Relaxed structures: NiWO4

In NiWO4, every Ni atom was replaced by Mg, Co, Zn or Pt. Each began in the structure of NiWO4, and the atoms and the lattice relaxed within its symmetry.

PtWO4 (P2/c), held on the lattice of NiWO4, relaxed in PBE (VASP):
{"group": "P2/c", "cell": {"a": 4.615, "b": 5.713, "c": 4.964, "beta": 90.12}, "sites": [["O", "4g", 0.2339, 0.1057, 0.9252], ["O", "4g", 0.25, 0.372, 0.4089], ["Pt", "2f", 0.5, 0.3506, 0.75], ["W", "2e", 0, 0.1537, 0.25]]}
